MnFeAlB2 (C2/m)

This crystal was derived from Mn2AlB2 (Cmmm) by replacing 50% of the Mn by Fe in an ordered pattern.

Method
We optimised the atoms and lattice with plane-wave PBEsol in GPAW, keeping the symmetry. We then ran MVS (VASP) on the result. For comparison we relaxed it with the machine-learned potential SevenNet-l3i5.

Computing times, on virtual CPUs of a shared Intel Xeon server
Method | k-points | One run
PBEsol (GPAW) | 8×8×6 | 2 min on 8 CPUs
MVS (VASP) | 8×8×6 | not given
r2SCAN (VASP) | 8×8×6 | not given
SevenNet-l3i5 | n/a | under 1 s on 1 CPU
PBEsol+DMFT (w2dynamics) | 8×8×6 | not given
One run is the wall time to compute the 10-atom cell from scratch, at fixed geometry with those k-points, plus any analysis of its bands, orbitals and charges, which differs between methods. DMFT's k-points and times are for primitive cells, which can have fewer atoms, and one run covers its bands and all the iterations of its loop.

The formation energy's elemental references include antiferromagnetic fcc Mn. MVS is the meta-GGA “made very simple”, a forerunner of SCAN. The spins were started parallel, and another order may lie lower.

Structure
The crystal is monoclinic (C2/m). Its primitive cell in extended XYZ format, in Å:
10
Lattice="-2.8909 0.0021 -2.8373 2.8909 -0.0021 -2.8373 -1.4413 -5.501 0" pbc="T T T"
B -1.442 -2.26 -4.263
B -1.442 -2.26 -1.411
B 0 -3.241 -4.249
B 0 -3.241 -1.426
Al 1.445 -0.001 -4.253
Al 1.445 -0.001 -1.422
Fe -1.457 -3.89 -2.837
Fe -2.875 -1.609 -2.837
Mn 1.462 -3.852 -2.837
Mn -0.012 -1.651 -2.837

Properties
Property | PBEsol | SevenNet-l3i5 | MVS
Formation energy (eV/atom) | −0.462 | −0.470 | n/a
Spin moment per atom (μB) | 0.39 | n/a | 0.73
Volume per atom (Å³) | 9.03 | 9.13 | n/a
Bulk modulus (GPa) | n/a | 204 | n/a

It has no band gap in PBEsol, and the states at the Fermi level are mainly Mn d and Fe d. r2SCAN in the program VASP disagrees on the formation energy, giving −0.324 eV/atom. Dynamical mean-field theory (PBEsol+DMFT in w2dynamics; U = 6.6 eV and J = 0.82 eV on Fe d; U = 6 eV and J = 0.76 eV on Mn d) describes the paramagnet at 600 K. Such results depend on U and J. The paramagnet is a metal whose quasiparticles are damped, so its mass enhancement is rough. It has a mass enhancement of 2.2 and unscreened d moments of up to 0.9 μB.

Experiment
A sample of this composition has been made, with a cell that fits Cmmm (Potashnikov et al., 2020).

Stability
At 0 K, SevenNet-l3i5 finds no imaginary vibration in a supercell of 80 atoms. Its PBEsol energy of mixing from Mn2AlB2 and Fe2AlB2 in the Cmmm structure is +10 meV/atom.